Relaxed structures: TlGaTe2

Films of TlGaTe2 with (101) faces were cut to different thicknesses. Each has the bulk's composition, and bare surfaces. The in-plane lattice was held at the bulk's, and all atoms relaxed.

TlGaTe2 (I4/mcm), relaxed in PBEsol (GPAW):
{"group": "I4/mcm", "cell": {"a": 8.331, "c": 6.756}, "sites": [["Ga", "4b", 0, 0.5, 0.25], ["Te", "8h", 0.174, 0.326, 0], ["Tl", "4a", 0, 0, 0.25]]}

The (101) surface of TlGaTe2 (I4/mcm), 5.3 Å film, relaxed in PBEsol (GPAW):
8
Lattice="6.7904 -0.0007 0 -1.6796 6.5794 0 0 0 16.4327" pbc="T T F"
Te 3.926 3.631 6.597
Te 0.593 1.136 6.871
Tl 1.109 5.354 7.193
Ga 4.663 5.628 8.154
Ga 5.485 2.313 8.279
Tl 2.248 2.587 9.24
Te 4.443 0.226 9.562
Te -0.569 4.31 9.836

The (101) surface of TlGaTe2 (I4/mcm), 7.9 Å film, relaxed in PBEsol (GPAW):
12
Lattice="6.7904 -0.0007 0 -1.6796 6.5794 0 0 0 19.0608" pbc="T T F"
Te 4.089 3.826 6.398
Tl 0.378 4.639 6.808
Te 0.855 1.154 7.331
Ga 5.123 1.796 7.373
Te 4.098 0.223 9.175
Tl 2.541 3.349 9.53
Ga 5.043 6.569 9.53
Te -0.872 4.084 9.886
Te 0.832 1.171 11.73
Ga 0.399 5.466 11.688
Tl 4.327 1.571 12.252
Te 2.621 4.966 12.663

The (101) surface of TlGaTe2 (I4/mcm), 10.5 Å film, relaxed in PBEsol (GPAW):
16
Lattice="6.7904 -0.0007 0 -1.6796 6.5794 0 0 0 21.6889" pbc="T T F"
Te 4.063 3.768 6.389
Tl 0.336 4.664 6.803
Te 0.856 1.174 7.344
Ga 5.122 1.765 7.401
Te 4.07 0.186 9.163
Tl 2.581 3.345 9.397
Ga 6.705 0 9.547
Te -0.844 4.128 9.934
Te 0.769 1.205 11.754
Ga 0.01 5.332 12.141
Tl 4.134 1.987 12.292
Te 2.645 5.147 12.525
Ga 1.593 3.568 14.287
Te -0.932 4.159 14.345
Tl 6.379 0.669 14.886
Te 2.652 1.564 15.3
